HfTiSi2C4 (P3m1)

The starting structure is that of SiC (P6_3mc), with 1/4 of the Si replaced by Hf and 1/4 of the Si replaced by Ti in one ordered arrangement.

How was it computed?
VASP relaxed the cell in PBE, with PBE PAW potentials (C, Si, Ti_sv, Hf_pv), a 520 eV cutoff, Gaussian smearing of 0.02 eV. A copy was also relaxed with the machine-learned potential MACE-MPA-0+D3(BJ).

Computing times, on virtual CPUs of a shared server
Method | k-points | One run
PBE (VASP) | 9×9×2 | 51 s on 1 CPU
MACE-MPA-0+D3(BJ) | n/a | under 1 s on 1 CPU
One run is the wall time to compute the 8-atom cell from scratch, at fixed geometry with those k-points, plus any analysis of its bands, orbitals and charges, which differs between methods.

The formation energy's elemental references include diamond-cubic C. In PBE, the conduction edge lies off the points of symmetry and was only roughly located, which at times puts the electron mass 10% or more off.

What does the calculation predict?
Property | Method and value
Band gap (eV) | PBE gives 1.02
Formation energy (eV/atom) | PBE gives −0.081, MACE-MPA-0+D3(BJ) gives 0.011
Volume per atom (Å³) | PBE gives 12.53, MACE-MPA-0+D3(BJ) gives 12.30
Harmonic-mean electron mass (m_e) | PBE gives 0.593
Harmonic-mean hole mass (m_e) | PBE gives 1.82
Highest TO phonon at Γ (cm⁻¹) | PBE gives 801, MACE-MPA-0+D3(BJ) gives 705

In PBE the gap is indirect; the conduction edge is mainly Ti d and Hf d.

What is known of its stability?
At 0 K, PBE finds it unstable against strain.

Where are the atoms?
The crystal is trigonal (P3m1). Its primitive cell in extended XYZ format, in Å:
8
Lattice="3.2506 0 0 -1.6253 2.8151 0 0 0 10.952" pbc="T T T"
C 0 0 8.174
C 1.625 0.938 2.548
C 0 1.877 5.709
C 0 1.877 0.054
Si 0 1.877 7.611
Si 0 1.877 1.966
Ti 0 0 10.252
Hf 1.625 0.938 4.777

Hf has 4 C at 2.10 to 2.23 Å; Ti has 4 C at 2.02 to 2.08 Å; Si has 4 C at 1.90 to 1.96 Å.